Crystal record: La2NiMnS6 (Fm-3m)

This crystal was modelled from La2TiFeS6 (Fm-3m; itself made from La2CoTiO6 by substitution) by replacing Fe by Co, then replacing Co by Mn, then replacing Ti by Ni.

How was it computed?
We optimised the atoms and lattice with plane-wave PBEsol in VASP, keeping the symmetry. For comparison we relaxed it with the machine-learned potential MACE-MPA-0.

Computing times, on virtual CPUs of a shared server
Method | k-points | One run
PBEsol (VASP) | 6×6×6 | 3.4 min on 2 CPUs
MACE-MPA-0 | n/a | under 1 s on 1 CPU
One run is the wall time to compute the 10-atom cell from scratch, at fixed geometry with those k-points, plus any analysis of its bands, orbitals and charges, which differs between methods.

A machine-learned potential finds that this structure, once disturbed, distorts and gains at least 135 meV per atom. The density of states is a broadened average over interpolated bands, and can be 20% or more from the value at the Fermi level itself. The formation energy's elemental references include antiferromagnetic fcc Mn and the S8 molecule. The spins were started parallel, and another order may lie lower.

Where are the atoms?
The crystal is cubic (Fm-3m). Its primitive cell in extended XYZ format, in Å:
10
Lattice="0 4.5158 4.5158 4.5158 0 4.5158 4.5158 4.5158 0" pbc="T T T"
S 4.516 2.239 4.516
S 6.793 4.516 4.516
S 4.516 6.793 4.516
S 2.239 4.516 4.516
S 4.516 4.516 6.793
S 4.516 4.516 2.239
Ni 0 0 0
Mn 4.516 4.516 4.516
La 6.774 6.774 6.774
La 2.258 2.258 2.258

What does the calculation predict?
Property | PBEsol | MACE-MPA-0
Formation energy (eV/atom) | −1.217 | −1.142
Spin moment per atom (μB) | 0.34 | n/a
Volume per atom (Å³) | 18.42 | 19.85
Density of states at E_F (states/eV per atom) | 0.34 | n/a

It has no band gap in PBEsol, and the states at the Fermi level are mainly S p and Ni d.

What is known of its stability?
At 0 K, MACE-MPA-0 finds it unstable, with imaginary vibration at the zone centre (down to 140i cm⁻¹).